Relaxed structures: Zr2PtS6

In Zr2PtS6, one Pt atom in 4 was replaced by V, Ga or Bi. All runs used one cell of 36 atoms, in which the atoms and the lattice relaxed.

Zr2PtS6 (P-3m1), relaxed in rVV10:
{"group": "P-3m1", "cell": {"a": 3.668, "c": 16.813}, "sites": [["Pt", "1a", 0, 0, 0], ["S", "2d", "1/3", "2/3", 0.0725], ["S", "2d", "1/3", "2/3", 0.4136], ["S", "2d", "1/3", "2/3", 0.762], ["Zr", "2c", 0, 0, 0.3259]]}

V substituting for Pt in Zr2PtS6 (P-3m1), 1 in 4, spin-polarized, relaxed in r2SCAN+D3(BJ):
{"group": "P-3m1", "cell": {"a": 7.227, "c": 16.911}, "sites": [["Pt", "3e", 0, 0.5, 0], ["S", "2d", "1/3", "2/3", 0.2401], ["S", "2d", "1/3", "2/3", 0.5869], ["S", "2d", "1/3", "2/3", 0.9304], ["S", "6i", 0.1663, 0.3326, 0.4129], ["S", "6i", 0.1669, 0.3338, 0.7608], ["S", "6i", 0.1673, 0.3346, 0.0721], ["V", "1a", 0, 0, 0], ["Zr", "2c", 0, 0, 0.3259], ["Zr", "6i", 0.0003, 0.5001, 0.3263]]}

V substituting for Pt in Zr2PtS6 (P-3m1), 1 in 4, spin-polarized, relaxed in rVV10:
{"group": "P-3m1", "cell": {"a": 7.309, "c": 16.91}, "sites": [["Pt", "3e", 0, 0.5, 0], ["S", "2d", "1/3", "2/3", 0.2395], ["S", "2d", "1/3", "2/3", 0.5857], ["S", "2d", "1/3", "2/3", 0.9283], ["S", "6i", 0.1658, 0.3315, 0.074], ["S", "6i", 0.1663, 0.3326, 0.4141], ["S", "6i", 0.1669, 0.3337, 0.7615], ["V", "1a", 0, 0, 0], ["Zr", "2c", 0, 0, 0.3263], ["Zr", "6i", 0.0003, 0.5002, 0.3266]]}

Ga substituting for Pt in Zr2PtS6 (P-3m1), 1 in 4, relaxed in r2SCAN+D3(BJ):
{"group": "P-3m1", "cell": {"a": 7.246, "c": 16.721}, "sites": [["Ga", "1a", 0, 0, 0], ["Pt", "3e", 0, 0.5, 0], ["S", "2d", "1/3", "2/3", 0.2389], ["S", "2d", "1/3", "2/3", 0.5869], ["S", "2d", "1/3", "2/3", 0.9297], ["S", "6i", 0.1662, 0.3325, 0.4129], ["S", "6i", 0.1668, 0.3337, 0.7623], ["S", "6i", 0.1715, 0.3429, 0.0733], ["Zr", "2c", 0, 0, 0.325], ["Zr", "6i", 0.0004, 0.5002, 0.3256]]}

Ga substituting for Pt in Zr2PtS6 (P-3m1), 1 in 4, relaxed in rVV10:
{"group": "P-3m1", "cell": {"a": 7.337, "c": 16.734}, "sites": [["Ga", "1a", 0, 0, 0], ["Pt", "3e", 0, 0.5, 0], ["S", "2d", "1/3", "2/3", 0.2386], ["S", "2d", "1/3", "2/3", 0.5858], ["S", "2d", "1/3", "2/3", 0.9277], ["S", "6i", 0.1663, 0.3326, 0.4141], ["S", "6i", 0.1668, 0.3336, 0.7626], ["S", "6i", 0.1716, 0.3432, 0.0752], ["Zr", "2c", 0, 0, 0.3255], ["Zr", "6i", 0.0005, 0.5002, 0.3261]]}

Bi substituting for Pt in Zr2PtS6 (P-3m1), 1 in 4, relaxed in r2SCAN+D3(BJ):
{"group": "P-3m1", "cell": {"a": 7.293, "c": 17.156}, "sites": [["Bi", "1a", 0, 0, 0], ["Pt", "3e", 0, 0.5, 0], ["S", "2d", "1/3", "2/3", 0.2464], ["S", "2d", "1/3", "2/3", 0.5856], ["S", "2d", "1/3", "2/3", 0.9301], ["S", "6i", 0.1658, 0.3315, 0.4137], ["S", "6i", 0.1671, 0.3342, 0.7562], ["S", "6i", 0.1849, 0.3699, 0.0777], ["Zr", "2c", 0, 0, 0.3283], ["Zr", "6i", 0.0003, 0.5002, 0.3297]]}

Bi substituting for Pt in Zr2PtS6 (P-3m1), 1 in 4, relaxed in rVV10:
{"group": "P-3m1", "cell": {"a": 7.385, "c": 17.094}, "sites": [["Bi", "1a", 0, 0, 0], ["Pt", "3e", 0, 0.5, 0], ["S", "2d", "1/3", "2/3", 0.2458], ["S", "2d", "1/3", "2/3", 0.5844], ["S", "2d", "1/3", "2/3", 0.9278], ["S", "6i", 0.1656, 0.3312, 0.4147], ["S", "6i", 0.1672, 0.3344, 0.7573], ["S", "6i", 0.1847, 0.3694, 0.0799], ["Zr", "2c", 0, 0, 0.3281], ["Zr", "6i", 0.0003, 0.5001, 0.3298]]}
